Relaxed structures: InGa5N6

One point defect at a time was put into InGa5N6: N vacancy (site 1 of 6); Ga vacancy (site 5 of 5). The perfect cell has 36 atoms. Its lattice was held, and the atoms relaxed.

A neutral N vacancy (site 1 of 6) in InGa5N6 (P3m1), 36-atom cell, relaxed in PBE (VASP):
{"group": "P31m", "cell": {"a": 5.674, "c": 16.088}, "sites": [["Ga", "1a", 0, 0, 0.1687], ["Ga", "1a", 0, 0, 0.8378], ["Ga", "2b", "1/3", "2/3", 0.1603], ["Ga", "2b", "1/3", "2/3", 0.8388], ["Ga", "3c", 0, 0.3308, 0.0003], ["Ga", "3c", 0, 0.334, 0.6765], ["Ga", "3c", 0, 0.3376, 0.3228], ["In", "1a", 0, 0, 0.5019], ["In", "2b", "1/3", "2/3", 0.4999], ["N", "1a", 0, 0, 0.6383], ["N", "1a", 0, 0, 0.9608], ["N", "2b", "1/3", "2/3", 0.2826], ["N", "2b", "1/3", "2/3", 0.637], ["N", "2b", "1/3", "2/3", 0.9624], ["N", "3c", 0, 0.3308, 0.1238], ["N", "3c", 0, 0.331, 0.442], ["N", "3c", 0, 0.334, 0.7998]]}

A neutral Ga vacancy (site 5 of 5) in InGa5N6 (P3m1), 36-atom cell, spin-polarized, relaxed in PBE (VASP):
{"group": "P31m", "cell": {"a": 5.674, "c": 16.088}, "sites": [["Ga", "1a", 0, 0, 0.3225], ["Ga", "1a", 0, 0, 0.6768], ["Ga", "2b", "1/3", "2/3", 0.003], ["Ga", "2b", "1/3", "2/3", 0.3242], ["Ga", "2b", "1/3", "2/3", 0.6752], ["Ga", "3c", 0, 0.6648, 0.1621], ["Ga", "3c", 0, 0.6654, 0.8375], ["In", "3c", 0, 0.6678, 0.5005], ["N", "1a", 0, 0, 0.1366], ["N", "1a", 0, 0, 0.4438], ["N", "1a", 0, 0, 0.7999], ["N", "2b", "1/3", "2/3", 0.1243], ["N", "2b", "1/3", "2/3", 0.4451], ["N", "2b", "1/3", "2/3", 0.7963], ["N", "3c", 0, 0.6185, 0.956], ["N", "3c", 0, 0.6648, 0.2857], ["N", "3c", 0, 0.6677, 0.6362]]}
